Relaxed structures: Cd2HgTe3

Films of Cd2HgTe3 with (100) faces were cut to different thicknesses. Each has the bulk's composition, and bare surfaces. Indices refer to the conventional cell of the ordered crystal (Pmn21). On the cubic axes of the simpler crystal in which Cd and Hg aren't told apart, (100) is of the type {110}. The in-plane lattice was held at the bulk's, and all atoms relaxed.

Cd2HgTe3 (Pmn21), relaxed in r2SCAN+rVV10:
{"group": "Pmn2_1", "cell": {"a": 4.62, "b": 13.836, "c": 6.505}, "sites": [["Cd", "2a", 0, 0.2502, 0.0004], ["Cd", "2a", 0, 0.5832, 0.9998], ["Hg", "2a", 0, 0.9166, 0.0006], ["Te", "2a", 0, 0.0835, 0.7508], ["Te", "2a", 0, 0.4166, 0.7493], ["Te", "2a", 0, 0.7496, 0.7491]]}

The (100) surface of Cd2HgTe3 (Pmn21), 4.6 Å film, relaxed in HSE06:
12
Lattice="13.9331 0 0 0 6.5539 0 0 0 15.2987" pbc="T T F"
Te 3.471 1.874 6.249
Te 12.787 1.876 6.236
Te 8.133 1.874 6.257
Cd 5.8 3.025 7.283
Cd 10.465 3.035 7.277
Hg 1.161 3.062 7.279
Cd 3.468 6.312 8.021
Cd 8.133 6.302 8.016
Hg 12.772 6.339 8.02
Te 5.8 5.151 9.042
Te 10.462 5.151 9.05
Te 1.146 5.153 9.063

The (100) surface of Cd2HgTe3 (Pmn21), 4.6 Å film, relaxed in PBEsol:
12
Lattice="13.7899 0 0 0 6.4784 0 0 0 15.2987" pbc="T T F"
Te 8.049 1.85 6.248
Te 3.443 1.85 6.241
Te 12.65 1.862 6.226
Hg 1.152 3.028 7.286
Cd 5.743 2.987 7.296
Cd 10.353 2.999 7.288
Cd 3.437 6.238 8.01
Cd 8.046 6.226 8.003
Hg 12.638 6.267 8.013
Te 1.14 5.102 9.073
Te 5.741 5.089 9.051
Te 10.347 5.09 9.058

The (100) surface of Cd2HgTe3 (Pmn21), 4.6 Å film, relaxed in r2SCAN:
12
Lattice="13.9302 0 0 0 6.5501 0 0 0 15.2987" pbc="T T F"
Te 3.472 1.874 6.241
Te 12.782 1.886 6.219
Te 8.133 1.874 6.253
Cd 5.799 3.013 7.296
Cd 10.463 3.027 7.29
Hg 1.16 3.063 7.293
Cd 3.467 6.302 8.009
Cd 8.132 6.288 8.003
Hg 12.77 6.338 8.006
Te 5.798 5.149 9.046
Te 10.458 5.149 9.058
Te 1.148 5.161 9.08

The (100) surface of Cd2HgTe3 (Pmn21), 4.6 Å film, relaxed in r2SCAN+rVV10:
12
Lattice="13.84 0 0 0 6.5054 0 0 0 15.2987" pbc="T T F"
Te 3.447 1.86 6.23
Te 8.081 1.859 6.24
Te 12.702 1.875 6.204
Hg 1.152 3.047 7.301
Cd 5.761 2.99 7.301
Cd 10.397 3.006 7.294
Cd 8.079 6.243 7.998
Cd 3.443 6.259 8.005
Hg 12.688 6.299 7.998
Te 1.138 5.128 9.095
Te 5.759 5.111 9.058
Te 10.393 5.113 9.069

The (100) surface of Cd2HgTe3 (Pmn21), 6.9 Å film, relaxed in HSE06:
18
Lattice="13.9331 0 0 0 6.5539 0 0 0 17.5974" pbc="T T F"
Te 3.483 1.637 6.311
Te 8.132 1.637 6.309
Te 12.775 1.658 6.287
Hg 1.175 3.01 6.979
Cd 5.808 3.006 6.963
Cd 10.445 3.031 6.956
Cd 3.467 0.246 8.799
Cd 8.139 0.259 8.799
Hg 12.763 0.388 8.799
Te 1.127 5.136 8.799
Te 5.806 5.119 8.799
Te 10.47 5.131 8.799
Hg 1.175 3.01 10.618
Cd 5.808 3.006 10.634
Cd 10.445 3.031 10.642
Te 3.483 1.637 11.287
Te 8.132 1.637 11.288
Te 12.775 1.658 11.31

The (100) surface of Cd2HgTe3 (Pmn21), 6.9 Å film, relaxed in PBEsol:
18
Lattice="13.7899 0 0 0 6.4784 0 0 0 17.5974" pbc="T T F"
Te 3.452 1.607 6.32
Te 8.049 1.602 6.318
Te 12.641 1.633 6.289
Hg 1.163 2.974 7.024
Cd 5.752 2.953 7.02
Cd 10.335 2.978 7.009
Cd 3.438 0.271 8.799
Cd 8.053 0.276 8.799
Hg 12.625 0.409 8.799
Te 1.116 5.109 8.799
Te 5.747 5.079 8.799
Te 10.36 5.09 8.799
Hg 1.163 2.974 10.573
Cd 5.752 2.953 10.577
Cd 10.335 2.978 10.588
Te 3.452 1.607 11.277
Te 8.049 1.602 11.279
Te 12.641 1.633 11.308

The (100) surface of Cd2HgTe3 (Pmn21), 6.9 Å film, relaxed in r2SCAN:
18
Lattice="13.9302 0 0 0 6.5501 0 0 0 17.5974" pbc="T T F"
Te 3.485 1.625 6.306
Te 8.132 1.624 6.305
Te 12.771 1.664 6.263
Hg 1.183 3.007 7.005
Cd 5.81 2.98 6.993
Cd 10.437 3.018 6.98
Cd 3.462 0.249 8.799
Cd 8.142 0.256 8.799
Hg 12.751 0.465 8.799
Te 5.804 5.117 8.799
Te 10.478 5.135 8.799
Te 1.111 5.156 8.799
Hg 1.183 3.007 10.593
Cd 5.81 2.98 10.605
Cd 10.437 3.018 10.617
Te 3.485 1.625 11.291
Te 8.132 1.624 11.292
Te 12.771 1.664 11.335

The (100) surface of Cd2HgTe3 (Pmn21), 6.9 Å film, relaxed in r2SCAN+rVV10:
18
Lattice="13.84 0 0 0 6.5054 0 0 0 17.5974" pbc="T T F"
Te 3.459 1.601 6.305
Te 8.082 1.599 6.304
Te 12.692 1.644 6.256
Hg 1.178 2.992 7.021
Cd 5.772 2.953 7.004
Cd 10.372 2.997 6.988
Cd 3.435 0.253 8.799
Cd 8.093 0.259 8.799
Hg 12.66 0.505 8.799
Te 1.089 5.133 8.799
Te 5.765 5.084 8.799
Te 10.42 5.105 8.799
Hg 1.178 2.992 10.576
Cd 5.772 2.953 10.593
Cd 10.372 2.997 10.609
Te 3.459 1.601 11.292
Te 8.082 1.599 11.294
Te 12.692 1.644 11.342

The (100) surface of Cd2HgTe3 (Pmn21), 9.2 Å film, relaxed in r2SCAN+rVV10:
24
Lattice="13.84 0 0 0 6.5054 0 0 0 19.8961" pbc="T T F"
Te 8.077 1.648 6.244
Te 3.453 1.659 6.229
Te 12.705 1.738 6.18
Cd 5.765 2.903 7.141
Cd 10.373 2.917 7.153
Hg 1.183 2.956 7.176
Hg 12.754 0.061 8.374
Cd 3.424 0.149 8.574
Cd 8.08 0.155 8.602
Te 5.758 5.039 8.914
Te 10.396 5.041 8.933
Te 1.161 5.009 9.017
Te 12.679 1.756 10.879
Te 3.444 1.788 10.963
Te 8.082 1.786 10.982
Cd 5.76 3.408 11.294
Cd 10.416 3.402 11.323
Hg 1.086 3.314 11.522
Cd 3.467 6.17 12.743
Hg 12.657 6.208 12.72
Cd 8.075 6.156 12.755
Te 5.763 4.901 13.652
Te 10.387 4.912 13.667
Te 1.135 4.991 13.716
